Relaxed structures: CaGeO3

The amount of H in CaGeO3 was varied, by putting it in place of one O atom (5-fold site) in cells of 40 and 20 atoms. In each cell the atoms and the lattice relaxed.

H substituting for O (5-fold site) in CaGeO3 (Pnma), 4.17% H, relaxed in r2SCAN:
40
Lattice="-5.326 -0.0092 -5.2956 5.2904 -0.0025 -5.2595 0.0131 -7.5008 5.2693" pbc="T T T"
Ca -0.225 -1.878 -7.882
Ge 2.625 -0.006 -7.899
O 1.098 -3.495 -6.805
O 1.109 -0.305 -6.791
O -1.559 -3.498 -6.381
O -1.537 -0.256 -6.421
O 3.773 -0.275 -6.392
O -0.091 -5.644 -5.641
Ge -0.029 -3.758 -5.279
Ca 2.42 -1.873 -5.317
Ca -2.812 -1.833 -5.282
O 0.02 -1.866 -4.915
O 1.48 -4.017 -4.169
O -1.157 -7.27 -3.786
O -1.115 -4.022 -3.732
O -2.578 -1.867 -3.004
O 2.665 -1.862 -2.974
Ca 0.158 -5.703 -2.714
Ge -2.659 -3.754 -2.657
Ge 2.668 -3.765 -2.662
Ca -0.213 -1.851 -2.61
O -2.73 -5.637 -2.308
O 2.543 -5.646 -2.265
O 1.127 -0.264 -1.518
H 1.142 -3.576 -1.419
O -1.531 -3.476 -1.153
O -0.055 -5.636 -0.385
Ge -0.001 -7.499 -0.013
Ca -2.471 -5.639 0.005
Ge -0.014 -3.746 0.009
Ca 2.856 -5.64 0.052
O 0.098 -1.858 0.335
O -3.791 -7.242 1.101
O 1.513 -7.234 1.118
O 1.554 -3.996 1.115
O -1.141 -7.22 1.498
O -1.128 -4.009 1.502
Ge 2.651 -7.497 2.634
Ca 0.211 -5.629 2.595
Ge 0.015 -7.499 5.258

H substituting for O (5-fold site) in CaGeO3 (Pnma), 4.17% H, relaxed in PBEsol:
40
Lattice="-5.346 -0.0107 -5.2922 5.3132 -0.0022 -5.2593 0.0104 -7.5006 5.2666" pbc="T T T"
Ca -0.256 -1.879 -7.869
O 1.09 -3.473 -6.817
O 1.101 -0.329 -6.807
O -1.579 -3.473 -6.366
O -1.556 -0.281 -6.404
O 3.775 -0.3 -6.375
O -0.108 -5.644 -5.674
Ge -0.029 -3.759 -5.277
Ca 2.4 -1.874 -5.326
Ca -2.851 -1.831 -5.284
O 0.038 -1.866 -4.882
O 1.499 -4.042 -4.178
O -1.148 -7.247 -3.77
O -1.102 -4.045 -3.712
O -2.572 -1.867 -3.032
O 2.695 -1.864 -3.01
Ca 0.189 -5.708 -2.725
Ge -2.671 -3.755 -2.656
Ge 2.677 -3.764 -2.66
Ge 2.648 -7.505 -2.63
Ca -0.248 -1.852 -2.602
O -2.761 -5.638 -2.274
O 2.533 -5.641 -2.232
O 1.119 -0.3 -1.533
H 1.154 -3.56 -1.441
O -1.549 -3.45 -1.138
O -0.075 -5.633 -0.418
Ge -0.002 -7.498 -0.014
Ca -2.452 -5.638 0.014
Ge -0.018 -3.745 0.012
Ge 0.002 0.001 -0.013
Ca 2.895 -5.638 0.058
O 0.117 -1.86 0.369
O -3.793 -7.218 1.084
O 1.531 -7.208 1.101
O 1.572 -4.018 1.095
O -1.134 -7.195 1.515
O -1.121 -4.036 1.518
Ge 2.659 -7.498 2.631
Ca 0.239 -5.628 2.583

H substituting for O (5-fold site) in CaGeO3 (Pnma), 8.33% H, relaxed in r2SCAN:
20
Lattice="0.0466 0.0143 5.2826 5.3183 0.0092 0.0472 0.0129 7.5701 0.0203" pbc="T T T"
Ca 2.493 5.739 0.041
Ca 2.87 1.883 0.062
Ge 5.306 3.807 0.074
O 0.068 5.732 0.385
O 1.532 0.283 1.127
O 1.557 3.565 1.105
O 4.19 0.301 1.55
O 4.247 3.534 1.611
O 2.769 5.737 2.32
Ca 0.214 1.828 2.577
Ge 2.674 0.017 2.666
Ge 2.699 3.796 2.656
Ca 5.121 5.726 2.743
O 2.581 1.867 3.032
H 1.219 3.978 3.825
O 1.174 7.256 3.784
O 3.802 4.074 4.212
O 3.846 7.323 4.203
O 5.307 1.883 4.952
Ge 0.048 0.021 5.272

H substituting for O (5-fold site) in CaGeO3 (Pnma), 8.33% H, relaxed in PBEsol:
20
Lattice="0.045 0.0153 5.28 5.3412 0.0117 0.0453 0.0165 7.5651 0.0217" pbc="T T T"
Ca 2.911 1.886 0.067
Ge 5.33 3.809 0.072
O 0.093 5.727 0.416
O 1.552 0.31 1.109
O 1.576 3.544 1.091
O 4.22 0.326 1.562
O 4.285 3.517 1.63
O 2.798 5.735 2.289
Ca 0.243 1.825 2.563
Ge 2.684 0.019 2.664
Ge 2.711 3.796 2.656
Ca 5.111 5.724 2.747
O 2.572 1.869 3.062
H 1.217 3.99 3.82
O 1.169 7.22 3.767
O 3.807 4.098 4.225
O 3.853 7.295 4.213
O 5.31 1.888 4.915
Ge 0.046 0.023 5.266
Ca 2.523 5.753 5.316
